Relaxed structures: Mg3Au

Films of Mg3Au with (0001) faces were cut to different thicknesses. Each has the bulk's composition, and bare surfaces. The in-plane lattice was held at the bulk's, and all atoms relaxed.

The (0001) surface of Mg3Au (P63/mmc), 8.6 Å film, relaxed in PBE (Quantum ESPRESSO):
8
Lattice="4.6967 0 0 -2.3484 4.0675 0 0 0 20.2634" pbc="T T F"
Mg 0 2.712 6.65
Au 2.348 1.356 7.906
Mg 0 0 8.074
Mg 0 2.712 9.555
Mg 2.348 1.356 10.708
Mg 0 0 12.189
Au 0 2.712 12.357
Mg 2.348 1.356 13.614

The (0001) surface of Mg3Au (P63/mmc), 12.9 Å film, relaxed in PBE (Quantum ESPRESSO):
12
Lattice="4.6967 0 0 -2.3484 4.0675 0 0 0 24.5527" pbc="T T F"
Mg 0 2.712 6.616
Mg 0 0 8.026
Au 2.348 1.356 7.952
Mg 0 2.712 9.518
Mg 2.348 1.356 10.782
Mg 0 0 12.276
Au 0 2.712 12.276
Mg 2.348 1.356 13.77
Mg 0 2.712 15.035
Mg 0 0 16.527
Au 2.348 1.356 16.6
Mg 0 2.712 17.937

The (0001) surface of Mg3Au (P63/mmc), 17.2 Å film, relaxed in PBE (Quantum ESPRESSO):
16
Lattice="4.6967 0 0 -2.3484 4.0675 0 0 0 28.8419" pbc="T T F"
Mg 0 2.712 6.622
Au 2.348 1.356 7.96
Mg 0 0 8.054
Mg 0 2.712 9.538
Mg 2.348 1.356 10.777
Mg 0 0 12.255
Au 0 2.712 12.306
Mg 2.348 1.356 13.75
Mg 0 2.712 15.092
Au 2.348 1.356 16.536
Mg 0 0 16.587
Mg 0 2.712 18.065
Mg 2.348 1.356 19.304
Mg 0 0 20.788
Au 0 2.712 20.882
Mg 2.348 1.356 22.22
